Relaxed structures: CSi7

In CSi7, one C atom in 4 was replaced by Al or In. All runs used one cell of 32 atoms, in which the atoms and the lattice relaxed.

CSi7 (Pmm2), relaxed in r2SCAN+SOC:
{"group": "Pmm2", "cell": {"a": 3.634, "b": 7.358, "c": 5.174}, "sites": [["C", "1b", 0, 0.5, 0.7424], ["Si", "1a", 0, 0, 0.7494], ["Si", "1c", 0.5, 0, 0.0248], ["Si", "1d", 0.5, 0.5, 0.9384], ["Si", "2g", 0, 0.2862, 0.5244], ["Si", "2h", 0.5, 0.2706, 0.2482]]}

Al substituting for C in CSi7 (Pmm2), 1 in 4, relaxed in r2SCAN:
{"group": "Fmm2", "cell": {"a": 14.818, "b": 14.902, "c": 10.456}, "sites": [["Al", "4a", 0, 0, 0.8702], ["C", "4a", 0, 0, 0.379], ["C", "8d", 0.2377, 0, 0.3768], ["Si", "8b", 0.25, 0.25, 0.3756], ["Si", "8c", 0, 0.1032, 0.4911], ["Si", "8c", 0, 0.1301, 0.0037], ["Si", "8c", 0, 0.2411, 0.375], ["Si", "8d", 0.1189, 0, 0.2797], ["Si", "8d", 0.1515, 0, 0.7699], ["Si", "16e", 0.1269, 0.2496, 0.7406], ["Si", "16e", 0.1278, 0.1173, 0.1277], ["Si", "16e", 0.1283, 0.116, 0.6239], ["Si", "16e", 0.2491, 0.1083, 0.4845]]}

Al substituting for C in CSi7 (Pmm2), 1 in 4, relaxed in PBEsol:
{"group": "Fmm2", "cell": {"a": 14.774, "b": 14.866, "c": 10.422}, "sites": [["Al", "4a", 0, 0, 0.8681], ["C", "4a", 0, 0, 0.3787], ["C", "8d", 0.2362, 0, 0.3768], ["Si", "8b", 0.25, 0.25, 0.3762], ["Si", "8c", 0, 0.1026, 0.4917], ["Si", "8c", 0, 0.1301, 0.0029], ["Si", "8c", 0, 0.2403, 0.3751], ["Si", "8d", 0.1182, 0, 0.281], ["Si", "8d", 0.1532, 0, 0.7713], ["Si", "16e", 0.127, 0.25, 0.7399], ["Si", "16e", 0.1281, 0.1163, 0.1273], ["Si", "16e", 0.1284, 0.1156, 0.6246], ["Si", "16e", 0.2488, 0.1079, 0.4839]]}

Al substituting for C in CSi7 (Pmm2), 1 in 4, relaxed in r2SCAN+SOC:
{"group": "Fmm2", "cell": {"a": 14.816, "b": 14.902, "c": 10.457}, "sites": [["Al", "4a", 0, 0, 0.8701], ["C", "4a", 0, 0, 0.379], ["C", "8d", 0.2377, 0, 0.3768], ["Si", "8b", 0.25, 0.25, 0.3756], ["Si", "8c", 0, 0.1032, 0.4911], ["Si", "8c", 0, 0.1301, 0.0037], ["Si", "8c", 0, 0.2411, 0.3751], ["Si", "8d", 0.119, 0, 0.2798], ["Si", "8d", 0.1515, 0, 0.7699], ["Si", "16e", 0.1269, 0.2495, 0.7406], ["Si", "16e", 0.1278, 0.1173, 0.1278], ["Si", "16e", 0.1283, 0.116, 0.6239], ["Si", "16e", 0.2491, 0.1083, 0.4845]]}

In substituting for C in CSi7 (Pmm2), 1 in 4, relaxed in r2SCAN:
{"group": "Fmm2", "cell": {"a": 14.899, "b": 14.935, "c": 10.475}, "sites": [["C", "4a", 0, 0, 0.3789], ["C", "8d", 0.236, 0, 0.3765], ["In", "4a", 0, 0, 0.8684], ["Si", "8b", 0.25, 0.25, 0.3754], ["Si", "8c", 0, 0.1026, 0.4917], ["Si", "8c", 0, 0.136, 0.0097], ["Si", "8c", 0, 0.2397, 0.3742], ["Si", "8d", 0.118, 0, 0.2797], ["Si", "8d", 0.1566, 0, 0.7658], ["Si", "16e", 0.1274, 0.2495, 0.7417], ["Si", "16e", 0.1285, 0.1177, 0.128], ["Si", "16e", 0.1289, 0.1165, 0.6231], ["Si", "16e", 0.2489, 0.1086, 0.4839]]}

In substituting for C in CSi7 (Pmm2), 1 in 4, relaxed in PBEsol:
{"group": "Fmm2", "cell": {"a": 14.836, "b": 14.904, "c": 10.444}, "sites": [["C", "4a", 0, 0, 0.3787], ["C", "8d", 0.2347, 0, 0.3766], ["In", "4a", 0, 0, 0.8673], ["Si", "8b", 0.25, 0.25, 0.3763], ["Si", "8c", 0, 0.1021, 0.492], ["Si", "8c", 0, 0.1361, 0.0088], ["Si", "8c", 0, 0.2388, 0.3741], ["Si", "8d", 0.1173, 0, 0.2809], ["Si", "8d", 0.158, 0, 0.7668], ["Si", "16e", 0.1276, 0.25, 0.7408], ["Si", "16e", 0.1289, 0.1167, 0.1278], ["Si", "16e", 0.1289, 0.1162, 0.6238], ["Si", "16e", 0.2487, 0.1081, 0.4832]]}

In substituting for C in CSi7 (Pmm2), 1 in 4, relaxed in r2SCAN+SOC:
{"group": "Fmm2", "cell": {"a": 14.897, "b": 14.934, "c": 10.475}, "sites": [["C", "4a", 0, 0, 0.3789], ["C", "8d", 0.2361, 0, 0.3765], ["In", "4a", 0, 0, 0.8681], ["Si", "8b", 0.25, 0.25, 0.3754], ["Si", "8c", 0, 0.1027, 0.4917], ["Si", "8c", 0, 0.1359, 0.0096], ["Si", "8c", 0, 0.2398, 0.3742], ["Si", "8d", 0.118, 0, 0.2798], ["Si", "8d", 0.1566, 0, 0.7658], ["Si", "16e", 0.1274, 0.2495, 0.7417], ["Si", "16e", 0.1285, 0.1177, 0.1281], ["Si", "16e", 0.1289, 0.1165, 0.623], ["Si", "16e", 0.249, 0.1086, 0.4839]]}
